Relaxed structures: Rb2SnBr6

Biaxial strain was applied to Rb2SnBr6 in the (110) plane. Positive strain is tensile. Indices refer to the conventional cell of the ordered crystal (Fm-3m). The atoms and the rest of the lattice relaxed, so that the only stress is the imposed one.

Rb2SnBr6 (Fm-3m), relaxed in RPBE (ABINIT):
{"group": "Fm-3m", "cell": {"a": 11.512}, "sites": [["Br", "24e", 0, 0, 0.2328], ["Rb", "8c", 0.25, 0.25, 0.25], ["Sn", "4a", 0, 0, 0]]}

Rb2SnBr6 (Fm-3m), -0.5% biaxial strain in the (110) plane, relaxed in PBE (VASP):
{"group": "Immm", "cell": {"a": 7.739, "b": 7.806, "c": 10.944}, "sites": [["Br", "4i", 0, 0, 0.242], ["Br", "8n", 0.242, 0.2404, 0], ["Rb", "4j", 0, 0.5, 0.2496], ["Sn", "2a", 0, 0, 0]]}

Rb2SnBr6 (Fm-3m), +0.5% biaxial strain in the (110) plane, relaxed in PBE (VASP):
{"group": "Immm", "cell": {"a": 7.751, "b": 7.816, "c": 11.054}, "sites": [["Br", "4i", 0, 0, 0.24], ["Br", "8n", 0.2416, 0.2401, 0], ["Rb", "4j", 0, 0.5, 0.2496], ["Sn", "2a", 0, 0, 0]]}

Rb2SnBr6 (Fm-3m), +1% biaxial strain in the (110) plane, relaxed in PBE (VASP):
{"group": "Immm", "cell": {"a": 7.725, "b": 7.855, "c": 11.109}, "sites": [["Br", "4i", 0, 0, 0.239], ["Br", "8n", 0.2423, 0.2391, 0], ["Rb", "4j", 0, 0.5, 0.2494], ["Sn", "2a", 0, 0, 0]]}

Rb2SnBr6 (Fm-3m), +1% biaxial strain in the (110) plane, relaxed in RPBE (ABINIT):
{"group": "Immm", "cell": {"a": 8.081, "b": 8.222, "c": 11.628}, "sites": [["Br", "4i", 0, 0, 0.2309], ["Br", "8n", 0.2342, 0.2308, 0], ["Rb", "4j", 0, 0.5, 0.2502], ["Sn", "2a", 0, 0, 0]]}

Rb2SnBr6 (Fm-3m), +1% biaxial strain in the (110) plane, other dimensions held, relaxed in PBE (VASP):
{"group": "Immm", "cell": {"a": 7.778, "b": 7.855, "c": 11.109}, "sites": [["Br", "4i", 0, 0, 0.239], ["Br", "8n", 0.2409, 0.239, 0], ["Rb", "4j", 0, 0.5, 0.2497], ["Sn", "2a", 0, 0, 0]]}
